Relaxed structures: InSe

In a sheet of InSe, a fraction x of the In atoms was replaced by Ga. Every composition used one cell of 12 atoms with 6 of these sites, and the atoms and the in-plane lattice relaxed.

A sheet of In5GaSe6, relaxed in PBEsol:
12
Lattice="0 6.8483 0 -5.9308 -3.4242 0 0 0 18.2907" pbc="T T F"
Se -5.824 -1.203 6.543
Se -2.084 -1.203 6.543
Se -3.954 2.406 6.543
Ga -3.954 -2.283 7.737
In -1.977 1.141 7.781
In 0 4.566 7.781
In -3.954 -2.283 10.369
In -1.977 1.141 10.542
In 0 4.566 10.542
Se -5.885 -1.168 11.788
Se -2.023 -1.168 11.788
Se -3.954 2.336 11.788

A sheet of InGaSe2, relaxed in PBEsol:
12
Lattice="0 6.6922 0 -5.7956 -3.3461 0 0 0 18.0945" pbc="T T F"
Se -2.006 -1.073 6.529
Se 0 2.145 6.529
Se -3.79 2.273 6.529
Ga -3.864 -2.231 7.662
Ga -1.932 1.115 7.662
In 0 4.461 7.849
In -3.864 -2.231 10.268
In -1.932 1.115 10.268
Ga 0 4.461 10.461
Se -3.931 2.192 11.604
Se 0 2.308 11.604
Se -1.865 5.538 11.604

A sheet of InGa5Se6, relaxed in PBEsol:
12
Lattice="0 6.557 0 -5.6785 -3.2785 0 0 0 17.8984" pbc="T T F"
Se -2.007 -1.027 6.498
Se 0 2.054 6.498
Se -3.672 2.252 6.498
Ga -3.786 -2.186 7.717
Ga -1.893 1.093 7.717
In 0 4.371 7.731
Ga -3.786 -2.186 10.164
Ga -1.893 1.093 10.164
Ga 0 4.371 10.305
Se -1.926 -1.074 11.366
Se 0 2.147 11.366
Se -3.753 2.205 11.366
